Relaxed structures: AgCuGa2Se4

In AgCuGa2Se4, every Ga atom was replaced by Al or In. Each began in the structure of AgCuGa2Se4, and the atoms and the lattice relaxed within its symmetry.

AgCuIn2Se4 (I-4), relaxed in PBEsol (VASP):
{"group": "I-4", "cell": {"a": 5.892, "c": 11.829}, "sites": [["Ag", "2d", 0, 0.5, 0.75], ["Cu", "2a", 0, 0, 0], ["In", "2b", 0, 0, 0.5], ["In", "2c", 0, 0.5, 0.25], ["Se", "8g", 0.2327, 0.2348, 0.8817]]}

AgCuAl2Se4 (I-4), held on the lattice of AgCuGa2Se4, relaxed in PBEsol (VASP):
{"group": "I-4", "cell": {"a": 5.727, "c": 11.166}, "sites": [["Ag", "2d", 0, 0.5, 0.75], ["Al", "2b", 0, 0, 0.5], ["Al", "2c", 0, 0.5, 0.25], ["Cu", "2a", 0, 0, 0], ["Se", "8g", 0.236, 0.7363, 0.1184]]}
